Relaxed structures from a DFT study of C on Al's site in LaAlO3 (R-3c)

They can include metastable forms and reference structures, such as a clean host or a free molecule. Learned potentials proposed many of the starting structures, and made any amorphous part.

A periodic cell (Al15CLa16O48, charge -1), relaxed in HSE06:
80
Lattice="-5.3688 3.0997 8.7405 -5.3688 -3.0997 -8.7405 0 -6.1993 8.7405" pbc="T T T"
La -5.467 -3.085 -5.566
Al -2.74 -1.565 -4.336
O -5.221 -4.612 -3.384
O -6.77 -2.424 -3.294
O -4.089 -2.179 -3.205
Al -5.349 -3.144 -2.207
O -6.711 -4.049 -1.186
La -7.953 -1.756 -1.219
O -4.027 -3.844 -1.096
La -5.444 -6.309 -1.005
O -5.551 -1.62 -1.031
La -2.663 -1.458 -1.037
Al -2.732 -4.645 -0.02
O -9.457 -0.946 0.721
O -7.853 -3.017 1.017
O -2.557 -3.028 0.966
O -6.787 -5.471 1.089
La -5.36 -3.09 1.076
O -4.12 -0.833 1.102
O -5.231 -7.567 1.157
O -4.052 -5.179 1.245
O -6.758 -0.592 1.193
O -1.467 -0.658 1.291
Al -5.401 -6.132 2.244
Al -2.742 -1.559 2.206
Al -8.007 -1.542 2.185
O -9.413 -2.45 3.12
O -4.035 -2.529 3.178
O -8.385 0.009 3.205
O -6.701 -7.123 3.263
La -8.132 -4.66 3.267
La -2.657 -4.596 3.331
O -1.376 -2.3 3.304
O -6.714 -2.18 3.34
La -5.366 0.034 3.262
O -3.995 -6.773 3.392
O -5.661 -4.658 3.358
O -2.913 -0.061 3.395
Al -5.414 -3.095 4.377
Al -0.034 -3.107 4.37
O -6.815 0.534 5.31
O -7.91 -6.153 5.44
O -4.108 -4.008 5.426
O -5.134 -1.541 5.388
La -5.385 -6.218 5.485
O -2.534 -6.208 5.473
O -9.486 -3.992 5.533
O -1.451 -3.691 5.504
La -2.691 -1.578 5.452
La -8.121 -1.55 5.452
O -4.104 0.943 5.526
O -6.792 -3.658 5.564
Al -5.439 -0.085 6.5
Al -8.018 -4.634 6.558
Al -2.742 -4.631 6.559
O -6.74 -1.119 7.493
O -9.429 -5.902 7.599
O -4.056 -5.556 7.604
O -6.683 -5.351 7.627
O -1.406 -5.23 7.615
O -5.793 1.302 7.57
La -5.379 -3.132 7.688
O -2.935 -3.099 7.695
O -4.019 -0.687 7.663
O -8.339 -3.254 7.804
Al -5.433 -6.172 8.766
Al -2.728 -1.551 8.761
C -9.244 -6 8.881
La -5.478 0.084 9.705
La -2.54 -4.745 9.77
O -5.25 -4.555 9.798
O -6.72 -2.286 9.846
O -4.085 -2.082 9.932
La -8.01 -4.371 10.067
Al -5.326 -3.047 10.957
O -3.976 -3.773 12.022
O -6.645 -3.992 12.059
O -5.528 -1.599 12.141
Al -2.729 -4.633 13.104
La -5.466 -3.167 14.315

A periodic cell (Al15CLa16O48, charge +1), relaxed in DD-RSH-CAM:
80
Lattice="-5.3688 3.0997 8.7405 -5.3688 -3.0997 -8.7405 0 -6.1993 8.7405" pbc="T T T"
La -5.358 -3.187 -5.601
Al -8.046 -1.566 -4.356
Al -2.701 -1.552 -4.364
O -5.26 -4.592 -3.318
O -4.094 -2.124 -3.251
O -6.78 -2.355 -3.247
Al -5.372 -3.013 -2.216
La -5.374 -5.916 -1.187
O -6.682 -3.963 -1.122
O -3.99 -3.802 -1.13
O -5.528 -1.557 -1.05
La -8.129 -1.637 -1.005
La -2.552 -1.572 -1.025
C -5.195 -8.472 -0.381
Al -5.365 -0.02 -0.001
O -5.141 -7.886 0.741
O -2.555 -3.093 1.019
O -6.756 -5.581 1.107
O -4.149 -5.252 1.134
O -7.878 -3.137 1.078
La -5.366 -3.042 1.092
O -6.777 -0.628 1.107
O -9.389 -0.999 1.238
O -4.164 -0.883 1.166
O -1.558 -0.635 1.22
Al -8.026 -1.583 2.223
Al -2.719 -1.574 2.214
Al -5.387 -6.058 2.271
O -6.603 -7.192 3.177
O -3.969 -6.904 3.171
La -2.636 -4.633 3.237
O -6.608 -2.22 3.233
La -8.105 -4.641 3.258
O -3.944 -2.542 3.257
O -1.259 -2.292 3.258
La -5.372 -0.013 3.284
O -5.58 -4.681 3.395
O -9.283 -2.535 3.361
O -2.872 -0.076 3.405
O -8.174 -0.041 3.356
Al -5.387 -3.084 4.375
O -7.943 -6.12 5.428
O -2.506 -6.122 5.435
La -8.065 -1.482 5.442
O -5.206 -1.489 5.37
La -2.692 -1.49 5.44
La -5.406 -6.247 5.497
O -4.192 -3.962 5.522
O -1.455 -3.702 5.519
O -6.822 -3.618 5.483
O -6.789 0.682 5.465
O -4.076 0.934 5.515
O -9.53 -4 5.589
Al -2.805 -4.575 6.464
Al -7.99 -4.548 6.492
Al -5.38 -0.055 6.536
O -6.665 -5.321 7.605
O -6.694 -1.05 7.57
O -3.949 -0.789 7.613
O -3.849 -5.609 7.655
O -0.92 -5.384 7.721
O -2.774 -3.208 7.725
La -5.365 -3.065 7.679
O -5.539 1.302 7.679
O -9.486 -5.674 7.756
O -8.269 -3.212 7.762
Al -8.063 -1.586 8.749
Al -2.694 -1.6 8.767
O -5.25 -4.616 9.766
La -5.363 0.141 9.779
La -7.948 -4.679 9.889
La -2.711 -4.708 9.869
O -6.809 -2.442 9.885
O -4.102 -2.183 9.869
Al -5.359 -3.09 10.919
O -6.64 -4.036 12.002
O -3.944 -3.813 11.991
O -5.5 -1.636 12.123
Al -5.376 -0.032 13.132
La -5.36 -3.178 14.135

A periodic cell (Al15CLa16O48, net moment 1 μB), relaxed in DD-RSH-CAM:
80
Lattice="-5.3688 3.0997 8.7405 -5.3688 -3.0997 -8.7405 0 -6.1993 8.7405" pbc="T T T"
La -5.445 -3.08 -5.614
Al -5.373 -6.181 -4.364
O -5.181 -4.605 -3.36
O -6.763 -2.41 -3.255
O -4.066 -2.16 -3.241
Al -5.313 -3.126 -2.206
La -7.894 -1.662 -1.151
O -6.621 -4.04 -1.134
O -3.909 -3.769 -1.131
La -5.432 -6.32 -1.027
O -5.493 -1.59 -1.046
La -2.63 -1.441 -1.001
C -10.205 -0.494 -0.218
Al -2.699 -4.636 0
O -9.573 -0.927 0.922
O -2.534 -3.055 1.033
O -7.864 -3.048 1.038
O -5.167 -7.563 1.13
O -6.804 -5.491 1.117
La -5.343 -3.108 1.078
O -6.855 -0.579 1.086
O -4.082 -5.176 1.168
O -4.201 -0.892 1.155
O -1.598 -0.61 1.233
Al -5.369 -6.15 2.215
Al -7.97 -1.589 2.204
Al -2.743 -1.559 2.225
La -8.07 -4.69 3.25
O -9.316 -2.498 3.194
O -6.682 -7.133 3.256
O -3.964 -6.824 3.315
La -2.684 -4.652 3.287
O -3.948 -2.54 3.252
O -6.598 -2.181 3.252
O -1.27 -2.23 3.257
O -8.274 -0.039 3.268
La -5.354 0.037 3.257
O -5.58 -4.676 3.351
O -2.915 -0.051 3.423
Al -2.706 -7.734 4.378
Al -5.372 -3.083 4.371
O -7.874 -6.12 5.428
O -2.555 -6.147 5.39
O -1.447 -3.666 5.445
O -5.161 -1.489 5.38
La -5.335 -6.234 5.454
O -9.495 -4.024 5.542
O -4.137 -3.975 5.491
O -6.794 -3.605 5.496
La -8.085 -1.471 5.468
La -2.65 -1.548 5.457
O -6.759 0.719 5.539
O -4.101 1.007 5.555
Al -7.957 -4.58 6.48
Al -2.727 -4.617 6.523
Al -5.315 -0.058 6.514
O -1.391 -5.244 7.531
O -4.004 -5.586 7.621
O -6.668 -5.311 7.611
O -6.598 -0.93 7.624
O -3.937 -0.657 7.627
O -9.416 -5.912 7.737
O -8.274 -3.209 7.737
La -5.346 -3.109 7.684
O -2.889 -3.091 7.685
O -5.441 1.577 7.832
Al -2.689 -1.542 8.743
Al -5.398 -6.177 8.753
La -2.566 -4.707 9.764
O -5.206 -4.602 9.785
La -8.113 -4.618 9.855
O -6.789 -2.413 9.852
O -4.115 -2.125 9.877
La -5.433 -0.057 9.879
Al -5.367 -3.116 10.929
O -6.662 -4.047 11.989
O -3.981 -3.763 12.031
O -5.532 -1.582 12.075
Al -2.707 -4.63 13.124
La -5.429 -3.076 14.221

A periodic cell (Al15CLa16O48, charge -1), relaxed in DD-RSH-CAM:
80
Lattice="-5.3688 3.0997 8.7405 -5.3688 -3.0997 -8.7405 0 -6.1993 8.7405" pbc="T T T"
La -5.468 -3.081 -5.556
Al -2.739 -1.564 -4.333
O -5.222 -4.619 -3.377
O -6.761 -2.427 -3.302
O -4.082 -2.191 -3.207
Al -5.343 -3.147 -2.209
O -6.713 -4.041 -1.189
La -7.947 -1.765 -1.229
O -4.032 -3.849 -1.091
La -5.446 -6.305 -1.002
O -5.542 -1.618 -1.04
La -2.669 -1.456 -1.031
Al -2.731 -4.643 -0.021
O -9.442 -0.953 0.697
O -7.859 -3.018 1.019
O -2.558 -3.033 0.97
O -6.787 -5.453 1.089
La -5.361 -3.087 1.076
O -4.114 -0.829 1.098
O -5.254 -7.546 1.173
O -4.046 -5.186 1.244
O -6.747 -0.607 1.193
O -1.467 -0.671 1.301
Al -5.41 -6.124 2.248
Al -2.742 -1.557 2.208
Al -7.999 -1.545 2.186
O -9.416 -2.441 3.116
O -4.038 -2.516 3.181
O -8.381 0.01 3.192
O -6.713 -7.111 3.267
La -8.134 -4.662 3.266
La -2.657 -4.594 3.336
O -1.382 -2.299 3.316
O -6.72 -2.185 3.342
La -5.369 0.04 3.26
O -4 -6.783 3.392
O -5.649 -4.653 3.357
O -2.913 -0.053 3.388
Al -5.415 -3.093 4.379
Al -0.036 -3.107 4.371
O -6.811 0.535 5.3
O -7.907 -6.155 5.442
O -4.1 -3.999 5.426
La -8.122 -1.547 5.449
O -5.144 -1.54 5.391
La -5.382 -6.216 5.485
O -2.538 -6.213 5.479
O -9.479 -3.995 5.531
O -1.447 -3.697 5.504
La -2.695 -1.578 5.453
O -4.097 0.934 5.524
O -6.79 -3.665 5.564
Al -5.442 -0.087 6.499
Al -8.008 -4.637 6.555
Al -2.743 -4.629 6.561
O -6.747 -1.119 7.492
O -9.416 -5.918 7.598
O -4.06 -5.547 7.608
O -6.677 -5.35 7.628
O -1.417 -5.229 7.61
O -5.797 1.292 7.558
La -5.377 -3.132 7.693
O -2.928 -3.096 7.697
O -4.024 -0.692 7.669
O -8.338 -3.256 7.797
Al -5.434 -6.169 8.769
Al -2.73 -1.552 8.763
C -9.239 -6.014 8.869
La -5.479 0.087 9.702
La -2.529 -4.744 9.77
O -5.256 -4.557 9.808
O -6.718 -2.288 9.84
O -4.082 -2.093 9.932
La -8.026 -4.358 10.071
Al -5.326 -3.044 10.96
O -3.988 -3.772 12.033
O -6.654 -3.982 12.059
O -5.528 -1.59 12.134
Al -2.731 -4.631 13.103
La -5.463 -3.174 14.318

A periodic cell (Al15CLa16O48, charge +1), relaxed in HSE06:
80
Lattice="-5.3688 3.0997 8.7405 -5.3688 -3.0997 -8.7405 0 -6.1993 8.7405" pbc="T T T"
La -5.449 -3.063 -5.594
Al -5.361 -6.186 -4.364
Al -2.701 -1.55 -4.36
O -5.158 -4.684 -3.259
O -6.719 -2.451 -3.322
O -4.024 -2.235 -3.244
Al -5.296 -3.139 -2.215
La -7.802 -1.687 -1.185
O -6.667 -3.955 -1.135
O -3.951 -3.729 -1.05
O -5.463 -1.537 -1.116
La -5.451 -6.292 -1.027
La -2.716 -1.442 -1.006
C -10.102 -0.566 -0.375
Al -2.702 -4.646 -0.003
O -9.618 -0.904 0.758
O -6.769 -5.54 1.024
O -7.842 -3.073 1.126
La -5.322 -3.13 1.093
O -2.515 -3.108 1.1
O -4.144 -0.914 1.077
O -6.826 -0.647 1.104
O -5.13 -7.641 1.206
O -4.053 -5.239 1.173
O -1.523 -0.662 1.234
Al -5.372 -6.158 2.213
Al -2.726 -1.557 2.222
Al -7.935 -1.595 2.262
La -8.072 -4.692 3.245
O -3.991 -2.481 3.23
O -9.366 -2.421 3.169
O -8.307 0.016 3.18
O -6.717 -7.071 3.257
O -5.615 -4.615 3.266
La -2.696 -4.634 3.288
O -1.311 -2.195 3.348
La -5.338 0.042 3.259
O -3.995 -6.768 3.403
O -6.636 -2.122 3.39
O -2.929 0.001 3.362
Al -5.353 -3.088 4.377
La -5.319 -6.222 5.44
O -9.427 -4.068 5.438
O -4.065 -4.048 5.372
La -2.624 -1.58 5.434
O -6.706 0.641 5.431
O -7.846 -6.185 5.52
O -2.513 -6.23 5.509
O -1.385 -3.753 5.471
O -6.715 -3.676 5.529
O -5.086 -1.57 5.482
La -8.076 -1.503 5.49
O -4.07 0.968 5.592
Al -7.942 -4.586 6.475
Al -2.724 -4.615 6.537
Al -5.317 -0.093 6.498
O -4.068 -5.499 7.607
O -2.937 -2.987 7.575
O -6.644 -0.877 7.603
O -9.561 -5.81 7.717
O -6.754 -5.296 7.724
O -1.445 -5.161 7.675
O -8.312 -3.167 7.666
La -5.347 -3.117 7.682
O -4.01 -0.531 7.76
O -5.539 1.741 7.759
Al -2.708 -1.524 8.75
Al -5.404 -6.167 8.766
La -2.555 -4.73 9.774
O -6.746 -2.449 9.77
O -5.193 -4.651 9.864
La -8.096 -4.599 9.868
O -4.077 -2.173 9.887
La -5.45 -0.078 9.883
Al -5.363 -3.113 10.919
O -6.697 -3.987 11.987
O -5.554 -1.536 12.003
O -4.026 -3.718 12.118
Al -2.707 -4.627 13.133
La -5.442 -3.071 14.134

A periodic cell (Al15CLa16O48, charge +1), relaxed in DD-RSH-CAM:
80
Lattice="-5.3688 3.0997 8.7405 -5.3688 -3.0997 -8.7405 0 -6.1993 8.7405" pbc="T T T"
La -5.45 -3.061 -5.595
Al -5.361 -6.184 -4.364
Al -2.7 -1.549 -4.357
O -5.164 -4.682 -3.26
O -6.712 -2.442 -3.321
O -4.016 -2.242 -3.24
Al -5.294 -3.139 -2.215
La -7.8 -1.686 -1.186
O -6.669 -3.948 -1.135
O -5.458 -1.536 -1.116
La -5.451 -6.291 -1.025
O -3.954 -3.736 -1.05
La -2.714 -1.436 -1.004
C -10.112 -0.568 -0.38
Al -2.702 -4.644 -0.002
O -9.634 -0.903 0.745
O -6.766 -5.532 1.023
O -7.849 -3.071 1.126
La -5.323 -3.134 1.092
O -2.521 -3.108 1.098
O -4.146 -0.908 1.077
O -6.825 -0.654 1.104
O -5.137 -7.629 1.211
O -4.047 -5.244 1.171
O -1.533 -0.667 1.243
Al -5.369 -6.157 2.214
Al -2.728 -1.558 2.224
Al -7.926 -1.601 2.269
La -8.069 -4.696 3.241
O -3.991 -2.474 3.231
O -9.365 -2.416 3.169
O -8.299 0.012 3.18
O -6.723 -7.064 3.257
O -5.602 -4.617 3.266
La -2.696 -4.636 3.288
O -1.312 -2.202 3.349
La -5.337 0.044 3.259
O -3.997 -6.778 3.405
O -6.635 -2.131 3.389
O -2.925 0.002 3.367
Al -5.351 -3.087 4.378
La -5.317 -6.224 5.438
O -9.418 -4.063 5.436
O -4.057 -4.039 5.372
La -2.621 -1.576 5.438
O -6.698 0.641 5.426
O -7.851 -6.182 5.517
O -2.518 -6.232 5.509
O -1.378 -3.757 5.472
O -6.705 -3.685 5.528
O -5.091 -1.571 5.481
La -8.078 -1.5 5.493
O -4.064 0.961 5.594
Al -7.932 -4.582 6.468
Al -2.725 -4.613 6.535
Al -5.313 -0.1 6.494
O -4.078 -5.491 7.606
O -2.933 -2.983 7.575
O -6.645 -0.874 7.599
O -9.578 -5.818 7.717
O -6.76 -5.302 7.723
O -1.462 -5.157 7.673
O -8.304 -3.169 7.663
La -5.346 -3.116 7.684
O -4.014 -0.536 7.761
O -5.544 1.744 7.761
Al -2.708 -1.524 8.749
Al -5.406 -6.165 8.767
La -2.555 -4.729 9.776
O -6.743 -2.443 9.771
La -8.093 -4.6 9.867
O -5.205 -4.649 9.864
O -4.075 -2.179 9.887
La -5.451 -0.081 9.883
Al -5.364 -3.113 10.919
O -6.701 -3.98 11.987
O -5.547 -1.536 12.004
O -4.032 -3.724 12.12
Al -2.706 -4.627 13.132
La -5.441 -3.074 14.134

A periodic cell (Al15CLa16O48, atomic moments summing to 0.7 μB), relaxed in r2SCAN:
80
Lattice="-5.3688 3.0997 8.7405 -5.3688 -3.0997 -8.7405 0 -6.1993 8.7405" pbc="T T T"
La -5.351 -3.168 -5.607
Al -2.696 -1.561 -4.362
O -4.146 -2.192 -3.353
O -5.279 -4.648 -3.265
O -6.82 -2.426 -3.24
Al -5.37 -3.042 -2.205
La -5.35 -6.013 -1.151
O -3.934 -3.73 -1.133
O -5.499 -1.508 -1.126
O -6.624 -3.952 -1.05
La -8.163 -1.553 -1.011
La -2.538 -1.536 -1.02
C -5.241 -8.601 -0.222
Al -5.37 -0.019 -0.001
O -5.196 -7.815 0.93
O -4.151 -5.305 1.039
O -6.814 -0.678 1.038
O -6.801 -5.626 1.092
O -7.889 -3.179 1.149
La -5.374 -3.074 1.078
O -2.593 -3.143 1.116
O -1.58 -0.696 1.118
O -9.415 -1.04 1.217
O -4.197 -0.934 1.168
Al -5.373 -6.124 2.198
Al -8.019 -1.589 2.221
Al -2.721 -1.577 2.214
O -3.927 -6.844 3.195
O -6.583 -7.131 3.274
La -8.084 -4.651 3.257
O -5.524 -4.634 3.258
La -2.638 -4.641 3.253
O -6.576 -2.171 3.251
O -1.226 -2.231 3.251
O -8.156 0.009 3.265
La -5.365 0.001 3.282
O -2.821 -0.024 3.312
O -9.247 -2.484 3.409
O -3.907 -2.48 3.353
Al -5.379 -3.115 4.372
Al -2.685 1.525 4.378
O -1.48 -3.767 5.431
O -6.853 -3.748 5.387
O -4.125 0.844 5.394
La -5.415 -6.261 5.473
O -7.999 -6.215 5.534
O -2.52 -6.211 5.535
O -4.199 -4.068 5.5
O -5.244 -1.595 5.491
La -8.069 -1.523 5.458
La -2.674 -1.507 5.455
O -6.825 0.596 5.451
O -9.547 -4.038 5.554
Al -8.036 -4.586 6.522
Al -2.77 -4.606 6.495
Al -5.372 -0.05 6.528
O -5.478 1.441 7.54
O -6.648 -5.275 7.627
O -8.182 -3.089 7.633
O -2.786 -3.121 7.623
O -3.912 -0.685 7.623
O -3.843 -5.554 7.731
O -0.969 -5.216 7.721
La -5.368 -3.074 7.682
O -6.624 -0.936 7.684
O -9.408 -5.489 7.818
Al -8.055 -1.561 8.745
Al -2.688 -1.583 8.753
O -5.267 -4.667 9.844
O -4.135 -2.218 9.789
La -5.375 0.135 9.77
La -7.985 -4.681 9.877
La -2.687 -4.721 9.857
O -6.83 -2.489 9.875
Al -5.357 -3.089 10.927
O -3.913 -3.76 11.989
O -5.472 -1.568 12.032
O -6.612 -3.99 12.071
Al -5.372 -0.029 13.122
La -5.362 -3.168 14.214

A periodic cell (Al15CLa16O48, atomic moments summing to 0.7 μB), relaxed in r2SCAN:
80
Lattice="-5.3688 3.0997 8.7405 -5.3688 -3.0997 -8.7405 0 -6.1993 8.7405" pbc="T T T"
La -5.42 -3.138 -5.472
Al -2.711 -1.561 -4.381
O -5.212 -4.688 -3.25
O -6.759 -2.466 -3.331
O -4.091 -2.241 -3.288
Al -5.353 -3.104 -2.186
La -5.431 -6.231 -1.119
O -6.679 -3.97 -1.106
La -8.041 -1.621 -1.133
O -5.569 -1.53 -1.133
O -3.99 -3.727 -1.046
La -2.567 -1.47 -1.027
Al -2.715 -4.664 -0.012
Al -5.38 -0.004 -0.005
O -9.454 -0.795 0.92
O -5.006 -7.971 1.018
O -6.728 -5.65 1.007
O -4.093 -5.345 1.122
O -2.545 -3.155 1.12
O -7.892 -3.08 1.115
La -5.352 -3.09 1.058
O -4.121 -0.933 1.053
O -6.761 -0.66 1.112
O -1.489 -0.735 1.204
Al -5.374 -6.105 2.245
Al -2.73 -1.573 2.213
Al -7.99 -1.533 2.219
O -6.644 -7.122 3.203
O -5.623 -4.598 3.241
O -4.007 -2.458 3.246
O -9.386 -2.378 3.204
O -8.269 0.048 3.189
O -4.005 -6.802 3.31
La -8.125 -4.637 3.271
La -2.639 -4.636 3.287
O -1.333 -2.204 3.349
La -5.349 0.029 3.285
O -2.895 0.008 3.29
O -6.674 -2.139 3.356
Al -5.387 -3.098 4.368
Al -0.022 -3.112 4.363
O -6.774 0.565 5.332
O -4.101 -4.058 5.386
O -1.43 -3.764 5.431
O -7.892 -6.217 5.541
La -5.345 -6.237 5.486
O -2.543 -6.25 5.487
O -9.468 -4.063 5.469
O -6.772 -3.73 5.486
O -5.166 -1.589 5.489
La -2.685 -1.555 5.457
La -8.074 -1.525 5.482
O -4.067 0.871 5.479
Al -7.991 -4.607 6.543
Al -2.726 -4.631 6.527
Al -5.385 -0.051 6.519
O -5.608 1.432 7.523
O -4.022 -5.526 7.621
O -1.392 -5.179 7.621
O -2.906 -3.032 7.573
O -6.699 -0.96 7.589
O -6.672 -5.258 7.701
O -8.274 -3.123 7.65
La -5.345 -3.079 7.664
O -3.994 -0.636 7.705
O -9.368 -5.611 7.808
Al -2.701 -1.558 8.742
C -10.071 -5.962 8.96
La -5.431 0.093 9.747
La -2.603 -4.77 9.761
O -6.735 -2.443 9.788
O -5.197 -4.657 9.873
La -7.887 -4.576 9.89
O -4.052 -2.189 9.869
Al -5.32 -3.069 10.945
O -6.667 -3.954 12.002
O -5.512 -1.507 11.981
O -3.972 -3.704 12.094
Al -2.7 -4.644 13.103
La -5.423 -3.155 14.343
